Computed properties of NaLiMgCoF6 (R3)

NaLiMgCoF6 was derived from Li2MgCoF6 (R3) by replacing 50% of the Li by Na in an ordered pattern.

Our DFT code relaxed the cell in HSE06, with our DFT code's soft PAW datasets, plane waves to 420 eV, Gaussian smearing of 0.02 eV, and energies, forces and stresses corrected to twice the k-points along each axis by r2SCAN's change. A copy was also relaxed with r2SCAN (our DFT code).

Computing times, on virtual CPUs of a shared Intel Xeon server
Method | k-points | One run
HSE06 (our DFT code) | 3×3×3 | 2 min on 1 CPU
r2SCAN (our DFT code) | 6×6×6 | 2.6 min on 1 CPU
r2SCAN+rVV10 (VASP) | 6×6×6 | not given
mBEEF (VASP) | 6×6×6 | not given
CAM-B3LYP (our DFT code) | 3×3×3 | 1.8 min on 1 CPU
RPA@r2SCAN (VASP) | n/a | not given
PBEsol+DMFT (w2dynamics) | 8×8×8 | not given
One run is the wall time to compute the 10-atom cell from scratch, at fixed geometry with those k-points, plus any analysis of its bands, orbitals and charges, which differs between methods. Semilocal runs correct the energies, forces and stresses of HSE06 (our DFT code) and CAM-B3LYP (our DFT code) for a coarse k-mesh, and a single run's time leaves them out. The RPA's time for a cell covers about twenty starts of its program, on the primitive cell and several k-meshes, which count as one run. DMFT's k-points and times are for primitive cells, which can have fewer atoms, and one run covers its bands and all the iterations of its loop.

The HSE06 k-mesh is coarse, which can put its gap about 0.05 eV off. Bulk NaLiMgCoF6 was computed with parallel spins. At its relaxed geometry under PBEsol, the lower of two antiparallel starts ends within 15 meV per magnetic atom, so the true order is left open.

Band gap (eV): HSE06 gives 5.23, r2SCAN gives 1.96
Formation energy (eV/atom): HSE06 gives −3.042, r2SCAN gives −3.033
Spin moment per atom (μB): HSE06 gives 0.30, r2SCAN gives 0.30
Volume per atom (Å³): HSE06 gives 11.18, r2SCAN gives 10.98

CAM-B3LYP typically makes a semiconductor's gap 2.5 eV too wide. The hybrid CAM-B3LYP in our DFT code disagrees on the band gap, giving 8.73 eV. PBEsol in our DFT code disagrees on the band gap, giving 0.49 eV. Dynamical mean-field theory (PBEsol+DMFT in w2dynamics; U = 8.1 eV and J = 0.88 eV on Co d; a static U of 12 eV on F p) describes the paramagnet at 600 K. Such results depend on U and J. The paramagnet is an insulator, but the Monte Carlo doesn't settle the size of its gap. It has unscreened d moments of up to 2.9 μB.

At 0 K, PBEsol in our DFT code finds no imaginary vibration at the zone centre. Its HSE06 energy of mixing from Li2MgCoF6 and Na2MgCoF6 in the R3 structure is +14 meV/atom. The RPA's numerical error is about 5 meV per atom in a crystal with a clear gap and 15 in one without (40 in a magnetic metal), or at times three times that, so it doesn't resolve smaller differences. Its formation energies count from magnetic elements whose own energies can be 0.1 to 0.2 eV per atom off. In RPA@r2SCAN (VASP), at the HSE06 geometry, this crystal's formation energy from the elements is −3.010 eV/atom, and its energy of mixing from Li2MgCoF6 and Na2MgCoF6 in the R3 structure is 22.9 meV/atom.

The crystal is trigonal (R3). Its primitive cell in POSCAR format:
NaLiMgCoF6
1.0
2.6301 1.5185 4.6635
-2.6301 1.5185 4.6635
0 -3.037 4.6635
Na Li F Mg Co
1 1 6 1 1
Direct
0.0108 0.0108 0.0108
0.496 0.496 0.496
0.4464 0.0722 0.6523
0.0722 0.6523 0.4464
0.6523 0.4464 0.0722
0.5668 0.9044 0.18
0.9044 0.18 0.5668
0.18 0.5668 0.9044
0.7962 0.7962 0.7962
0.2907 0.2907 0.2907